Relaxed structures: Cu3In2Sb

In Cu3In2Sb, every In atom was replaced by Ga or Sn. Each began in the structure of Cu3In2Sb, and the atoms and the lattice relaxed within its symmetry.

Cu3In2Sb (P4/mmm), unstable to distortion according to a learned potential, relaxed in PBEsol (GPAW):
{"group": "P4/mmm", "cell": {"a": 3.032, "c": 11.289}, "sites": [["Cu", "1c", 0.5, 0.5, 0], ["Cu", "2h", 0.5, 0.5, 0.3212], ["In", "2g", 0, 0, 0.1611], ["Sb", "1b", 0, 0, 0.5]]}

Cu3In2Sb (P4/mmm), unstable to distortion according to a learned potential, relaxed in AM05 (VASP):
{"group": "P4/mmm", "cell": {"a": 3.037, "c": 11.272}, "sites": [["Cu", "1c", 0.5, 0.5, 0], ["Cu", "2h", 0.5, 0.5, 0.3218], ["In", "2g", 0, 0, 0.1615], ["Sb", "1b", 0, 0, 0.5]]}

Cu3In2Sb (P4/mmm), unstable to distortion according to a learned potential, relaxed in OFR2 (VASP):
{"group": "P4/mmm", "cell": {"a": 3.032, "c": 11.359}, "sites": [["Cu", "1c", 0.5, 0.5, 0], ["Cu", "2h", 0.5, 0.5, 0.3205], ["In", "2g", 0, 0, 0.1609], ["Sb", "1b", 0, 0, 0.5]]}

Cu3In2Sb (P4/mmm), unstable to distortion according to a learned potential, relaxed in LDA (SIESTA):
{"group": "P4/mmm", "cell": {"a": 3.006, "c": 11.105}, "sites": [["Cu", "1c", 0.5, 0.5, 0], ["Cu", "2h", 0.5, 0.5, 0.3201], ["In", "2g", 0, 0, 0.161], ["Sb", "1b", 0, 0, 0.5]]}

Cu3Ga2Sb (P4/mmm), unstable to distortion according to a learned potential, relaxed in PBEsol (GPAW):
{"group": "P4/mmm", "cell": {"a": 3.105, "c": 9.599}, "sites": [["Cu", "1c", 0.5, 0.5, 0], ["Cu", "2h", 0.5, 0.5, 0.286], ["Ga", "2g", 0, 0, 0.1487], ["Sb", "1b", 0, 0, 0.5]]}

Cu3Ga2Sb (P4/mmm), unstable to distortion according to a learned potential, relaxed in AM05 (VASP):
{"group": "P4/mmm", "cell": {"a": 3.091, "c": 9.594}, "sites": [["Cu", "1c", 0.5, 0.5, 0], ["Cu", "2h", 0.5, 0.5, 0.285], ["Ga", "2g", 0, 0, 0.1479], ["Sb", "1b", 0, 0, 0.5]]}

Cu3Ga2Sb (P4/mmm), unstable to distortion according to a learned potential, relaxed in OFR2 (VASP):
{"group": "P4/mmm", "cell": {"a": 3.099, "c": 9.603}, "sites": [["Cu", "1c", 0.5, 0.5, 0], ["Cu", "2h", 0.5, 0.5, 0.2798], ["Ga", "2g", 0, 0, 0.1466], ["Sb", "1b", 0, 0, 0.5]]}

Cu3Ga2Sb (P4/mmm), unstable to distortion according to a learned potential, relaxed in LDA (SIESTA):
{"group": "P4/mmm", "cell": {"a": 3.077, "c": 9.402}, "sites": [["Cu", "1c", 0.5, 0.5, 0], ["Cu", "2h", 0.5, 0.5, 0.2828], ["Ga", "2g", 0, 0, 0.1478], ["Sb", "1b", 0, 0, 0.5]]}

Cu3Sn2Sb (P4/mmm), unstable to distortion according to a learned potential, relaxed in PBEsol (GPAW):
{"group": "P4/mmm", "cell": {"a": 3.129, "c": 11.139}, "sites": [["Cu", "1c", 0.5, 0.5, 0], ["Cu", "2h", 0.5, 0.5, 0.3321], ["Sb", "1b", 0, 0, 0.5], ["Sn", "2g", 0, 0, 0.1652]]}

Cu3Sn2Sb (P4/mmm), unstable to distortion according to a learned potential, relaxed in AM05 (VASP):
{"group": "P4/mmm", "cell": {"a": 3.131, "c": 11.102}, "sites": [["Cu", "1c", 0.5, 0.5, 0], ["Cu", "2h", 0.5, 0.5, 0.3323], ["Sb", "1b", 0, 0, 0.5], ["Sn", "2g", 0, 0, 0.1653]]}

Cu3Sn2Sb (P4/mmm), unstable to distortion according to a learned potential, relaxed in OFR2 (VASP):
{"group": "P4/mmm", "cell": {"a": 3.126, "c": 11.18}, "sites": [["Cu", "1c", 0.5, 0.5, 0], ["Cu", "2h", 0.5, 0.5, 0.3317], ["Sb", "1b", 0, 0, 0.5], ["Sn", "2g", 0, 0, 0.165]]}

Cu3Sn2Sb (P4/mmm), unstable to distortion according to a learned potential, relaxed in LDA (SIESTA):
{"group": "P4/mmm", "cell": {"a": 3.102, "c": 10.968}, "sites": [["Cu", "1c", 0.5, 0.5, 0], ["Cu", "2h", 0.5, 0.5, 0.3296], ["Sb", "1b", 0, 0, 0.5], ["Sn", "2g", 0, 0, 0.1645]]}
